Crystal record: YRh2Ga2C (I4/mmm)

YRh2Ga2C was built from YRh2B2C (I4/mmm) by replacing B by Ga.

Method
Structure relaxed by r2SCAN in our DFT code. Relaxed separately: the hybrid HSE06 (our DFT code), PBEsol (our DFT code) and the machine-learned potential PET-OMat-S.

Computing times, on virtual CPUs of a shared AMD EPYC server
Method | k-points | One run
r2SCAN (our DFT code) | 9×9×9 | 43 s on 1 CPU
r2SCAN (GPAW) | 9×9×9 | not given
PBEsol (our DFT code) | 9×9×9 | 26 s on 1 CPU
r2SCAN+SOC (VASP) | 9×9×9 | not given
revTPSS (VASP) | 9×9×9 | not given
HSE06 (our DFT code) | 7×7×7 | 54 s on 4 CPUs
PET-OMat-S | n/a | under 1 s on 1 CPU
PBEsol+DMFT (w2dynamics) | 10×10×10 | not given
One run is the wall time to compute the 6-atom cell from scratch, at fixed geometry with those k-points, plus any analysis of its bands, orbitals and charges, which differs between methods. DMFT's k-points and times are for primitive cells, which can have fewer atoms, and one run covers its bands and all the iterations of its loop.

The formation energy's elemental references include diamond-cubic C. HSE06 tends to make a metal's bands too wide and its moments too large, so a GGA is often nearer to measurement. The density of states is a broadened average over interpolated bands, and can be 20% or more from the value at the Fermi level itself.

Structure
The crystal is tetragonal (I4/mmm). Its primitive cell in POSCAR format:
YRh2Ga2C
1.0
-3.8092 0 0
0 -3.8092 0
-1.9046 -1.9046 6.9079
Ga C Y Rh
2 1 1 2
Direct
0.6385 0.6385 0.7229
0.3615 0.3615 0.2771
0.5 0.5 0
0 0 0
0.75 0.25 0.5
0.25 0.75 0.5

Stability
At 0 K, r2SCAN finds it unstable, with imaginary vibration at the zone centre (down to 63i cm⁻¹).

Properties
Property | Method and value
Formation energy (eV/atom) | r2SCAN gives −0.336, HSE06 gives −0.348, PBEsol gives −0.224, PET-OMat-S gives −0.250
Volume per atom (Å³) | r2SCAN gives 16.71, HSE06 gives 16.78, PBEsol gives 16.42, PET-OMat-S gives 17.09
Bulk modulus (GPa) | HSE06 gives 139, PBEsol gives 147, PET-OMat-S gives 132
Density of states at E_F (states/eV per atom) | r2SCAN gives 0.57, HSE06 gives 0.40, PBEsol gives 0.61
Shear modulus (GPa) | PBEsol gives 36, PET-OMat-S gives 35
Highest phonon at Γ (cm⁻¹) | r2SCAN gives 835, HSE06 gives 842, PBEsol gives 838, PET-OMat-S gives 787

It has no band gap in r2SCAN. It has none in HSE06 either. Dynamical mean-field theory (PBEsol+DMFT in w2dynamics; U = 4.5 eV and J = 0.67 eV on Rh d) describes the paramagnet at 600 K. Such results depend on U and J. The paramagnet is a Fermi liquid. It has a mass enhancement of 1.1 and no large unscreened d moment.